Tetragonal WPt2Ni from first principles

WPt2Ni was built from TaPt2Ni (I-4m2) by replacing Ta by W.

How was it computed?
Structure relaxed by r2SCAN in a DFT program. Relaxed separately: the hybrid HSE06.

Computing times, on virtual CPUs of a shared Intel Xeon server
Method | k-points | One run
r2SCAN | 13×13×13 | 2.8 min on 1 CPU
r2SCAN+SOC | 13×13×13 | 2.6 min on 8 CPUs
HSE06 | 11×11×11 | 86 s on 8 CPUs
PBEsol+DMFT (w2dynamics) | 16×16×16 | not given
One run is the wall time to compute the 4-atom cell from scratch, at fixed geometry with those k-points, plus any analysis of its bands, orbitals and charges, which differs between methods. DMFT's k-points and times are for primitive cells, which can have fewer atoms, and one run covers its bands and all the iterations of its loop.

The properties listed below are for a state with no moment on Ni. The plasma energy is the unscreened one, from the bands' slopes on the Fermi surface, which was sampled on a fine grid of its own, and not on the k-mesh. It is not the plasmon's energy, which is shifted by transitions between bands. Among metals that have been measured, Drude fits to optical data mostly come within 10% of such values for simple and noble metals. They are up to about 40% lower for transition metals and their compounds, and lower still for strongly correlated ones. The mean over directions is a root mean square, and can be far from the value in any one direction: here the values in the basal plane and along c differ by a factor of up to 1.7. Spin-orbit coupling can matter with Pt and W: in tests on metals with 5d elements, it lowered the plasma energy by 5% typically and 17% at most. The resistivity is only the part that phonons cause in a perfect, ordered crystal, by the Boltzmann equation with harmonic phonons and no thermal expansion. In tests, half of 74 compounds measured 1.1 to 2 times r2SCAN's value, or 1.2 to 2.1 times PBEsol's, in part from their defects. A quarter measured more, carbides often several times as much, and a few about a third less than was computed. Spin-orbit coupling is left out, and can matter with Pt or W: in tests with Ta, W, Re, Ir and Pt, leaving it out put the resistivity 4 to 36% low. The mean over directions is the inverse of the mean conductivity, and is near a polycrystal's value. HSE06 tends to make a metal's bands too wide and its moments too large, so a GGA is often nearer to measurement.

Where are the atoms?
The crystal is tetragonal (I-4m2). Its primitive cell in fractional coordinates:
a, b, c = 4.761, 4.761, 4.761 Å; α, β, γ = 133.11°, 133.11°, 68.48°
Ni 0.25 0.75 0.5
W 0 0 0
Pt 0.5 0.5 0
Pt 0.75 0.25 0.5

What does the calculation predict?
Formation energy (eV/atom): r2SCAN gives −0.188, HSE06 gives −0.192
Volume per atom (Å³): r2SCAN gives 14.12, HSE06 gives 13.99
Resistivity from phonons at 300 K (mean over directions), in μΩ cm: r2SCAN gives 17.2
Drude plasma energy (mean over directions), in eV: r2SCAN gives 4.84

It has no band gap in r2SCAN, and the states at the Fermi level are mainly W d, Ni d and Pt d. It has none in HSE06 either. Dynamical mean-field theory (PBEsol+DMFT in w2dynamics; U = 8.5 eV and J = 0.93 eV on Ni d) describes the paramagnet at 600 K. Such results depend on U and J. The paramagnet is a Fermi liquid. It has a mass enhancement of 1.1 and no large unscreened d moment.

What is known of its stability?
At 0 K, r2SCAN finds no imaginary vibration in a supercell of 500 atoms.